Relaxed structures: ScRh2CoB

One point defect at a time was put into ScRh2CoB: Rh-on-B antisite; Sc-on-Co antisite. The perfect cell has 30 atoms. Its lattice was held, and the atoms relaxed.

A neutral Rh-on-B antisite in ScRh2CoB (P4/mmm), 30-atom cell, spin-polarized, relaxed in PBEsol:
30
Lattice="-4.0602 4.0602 3.8659 -4.0602 -4.0602 3.8659 4.0602 0 7.7317" pbc="T T T"
Sc -0.048 0.014 3.734
Co -2.007 2.097 3.706
Co -1.954 -2.049 3.895
Sc -4.035 0.39 3.924
Rh -4.071 -1.997 5.536
Rh -2.066 -0.031 5.644
Rh -0.021 1.95 5.603
Rh -0.151 -2.067 5.703
Rh 1.967 -0.002 5.691
B -2.095 2.03 5.668
Rh -4.185 2.105 5.801
Rh -2.2 -2.028 7.436
Sc -4.12 -0.026 7.591
Sc -0.149 0.065 7.607
Co -2.181 1.915 7.629
Co 0.054 -2.338 8.337
B -1.847 -2.018 9.419
Rh -6.181 0.029 9.468
Rh -0.078 2.021 9.547
B 1.782 -2.017 9.62
Rh 1.968 0.02 9.574
B -2.178 2.021 9.553
Rh -2.145 -0.01 9.718
Rh -0.075 -1.747 10.545
Sc -4.308 -0.382 11.328
Co -2.281 -2.152 11.453
Co -1.965 2.164 11.487
Sc -0.007 3.96 11.52
Rh -2.132 0.027 13.295
B -2.038 -2.003 13.373

A neutral Sc-on-Co antisite in ScRh2CoB (P4/mmm), 30-atom cell, spin-polarized, relaxed in PBEsol:
{"group": "C2/m", "cell": {"a": 11.213, "b": 8.12, "c": 8.733, "beta": 105.89}, "sites": [["B", "4i", 0.0819, 0, 0.3369], ["B", "4i", 0.0958, 0.5, 0.3079], ["B", "4i", 0.2451, 0, 0.0119], ["Co", "2c", 0, 0, 0.5], ["Co", "4i", 0.1654, 0, 0.1724], ["Co", "4i", 0.1738, 0.5, 0.1542], ["Rh", "4e", 0.25, 0.25, 0], ["Rh", "4i", 0.081, 0, 0.8366], ["Rh", "4i", 0.0826, 0.5, 0.8307], ["Rh", "4i", 0.2471, 0.5, 0.5033], ["Rh", "8j", 0.0831, 0.2509, 0.3331], ["Sc", "2d", 0, 0.5, 0.5], ["Sc", "4g", 0, 0.2505, 0], ["Sc", "8j", 0.1757, 0.2334, 0.6759]]}

A neutral Sc-on-Co antisite in ScRh2CoB (P4/mmm), 30-atom cell, spin-polarized, relaxed in r2SCAN (doubtful):
{"group": "C2/m", "cell": {"a": 11.29, "b": 8.181, "c": 8.791, "beta": 105.84}, "sites": [["B", "4i", 0.0807, 0, 0.3362], ["B", "4i", 0.098, 0.5, 0.3093], ["B", "4i", 0.2461, 0, 0.0129], ["Co", "2c", 0, 0, 0.5], ["Co", "4i", 0.1647, 0, 0.1718], ["Co", "4i", 0.1704, 0.5, 0.1502], ["Rh", "4e", 0.25, 0.25, 0], ["Rh", "4i", 0.0817, 0.5, 0.8298], ["Rh", "4i", 0.0819, 0, 0.8373], ["Rh", "4i", 0.2475, 0.5, 0.5054], ["Rh", "8j", 0.0827, 0.2507, 0.3336], ["Sc", "2d", 0, 0.5, 0.5], ["Sc", "4g", 0, 0.2517, 0], ["Sc", "8j", 0.1759, 0.2331, 0.6757]]}
